Magnetic moments of Mn5Fe5Si2C2 (Cmcm)

The starting structure is Materials Project mp-1222053.

Method
VASP relaxed the atoms and the lattice in PBE, with PBE PAW potentials (C, Si, Mn_pv, Fe_pv), a 520 eV cutoff, Gaussian smearing of 0.1 eV and 4×4×4 k-points along the computed cell's own vectors. The spins are collinear and spin–orbit coupling is left out, so no moment has an orbital part. An atom's moment is the part within a sphere round it, so the atoms' moments needn't add up to the cell's. In a test, such moments on V to Ni lay typically 0.2 to 0.4 μB from measured ordered moments.

Computing times, on virtual CPUs of a shared Intel Xeon server
Method | k-points | Work | Runs | Total CPU time
PBE (VASP) | 4×4×4 | 1 cell of 28 atoms, relaxed | 4 | 5.3 h
A total includes any relaxation, mostly from another method's geometry, and further runs for band edges, spin states, other properties or references, whose cells and meshes can differ.

The PBE formation energy is against the pure elements, each relaxed by the same method, and has no fitted corrections. In a test on known compounds, such values lay typically 0.05 eV per atom from measured enthalpies, and over 0.18 in one case of ten. It doesn't show whether the crystal is stable against other compounds.

Structure
The crystal is orthorhombic (Cmcm). Its 28-atom cell in POSCAR format:
Mn5Fe5Si2C2
1.0
4.9759 -3.928 0
4.9759 3.928 0
0 0 7.3796
C Si Mn Fe
4 4 10 10
Direct
0.8045 0.1955 0.0369
0.1955 0.8045 0.5369
0.8045 0.1955 0.6146
0.1955 0.8045 0.1146
0.1758 0.328 0.3258
0.672 0.8242 0.3258
0.8242 0.672 0.8258
0.328 0.1758 0.8258
0.8103 0.4866 0.1374
0.5134 0.1897 0.1374
0.1897 0.5134 0.6374
0.4866 0.8103 0.6374
0.8103 0.4866 0.5141
0.5134 0.1897 0.5141
0.1897 0.5134 0.0141
0.4866 0.8103 0.0141
0.538 0.462 0.8258
0.462 0.538 0.3258
0.9358 0.3067 0.8258
0.6933 0.0642 0.8258
0.0642 0.6933 0.3258
0.3067 0.9358 0.3258
0.1232 0.1232 0.0758
0.8768 0.8768 0.0758
0.8768 0.8768 0.5758
0.1232 0.1232 0.5758
0.8483 0.1517 0.3258
0.1517 0.8483 0.8258

Spin moments in μB, in the same order of atoms:
PBE: −0.09 −0.09 −0.09 −0.09 −0.08 −0.08 −0.08 −0.08 1.77 1.77 1.77 1.77 1.77 1.77 1.77 1.77 2.29 2.29 0.84 0.84 0.84 0.84 0.99 0.99 0.99 0.99 2.13 2.13

Results
Property | Method and value
Net spin moment of the 28-atom cell | PBE gives 29.38 μB
Formation energy | PBE gives −0.161 eV/atom
Volume | PBE gives 10.30 Å³ per atom

In PBE the state given has parallel spins, and no gap or one of under 0.1 eV. Its spins started with sizes of 4 μB on Mn and 3 μB on Fe. The crystal was relaxed from a start with parallel spins. No other order was tried, so the true one is left open. The relaxation kept the symmetry of the atoms and their starting spins. Any distortions of under 0.02 Å were then averaged out. The crystal started in the space group Cmc21 and ended in Cmcm.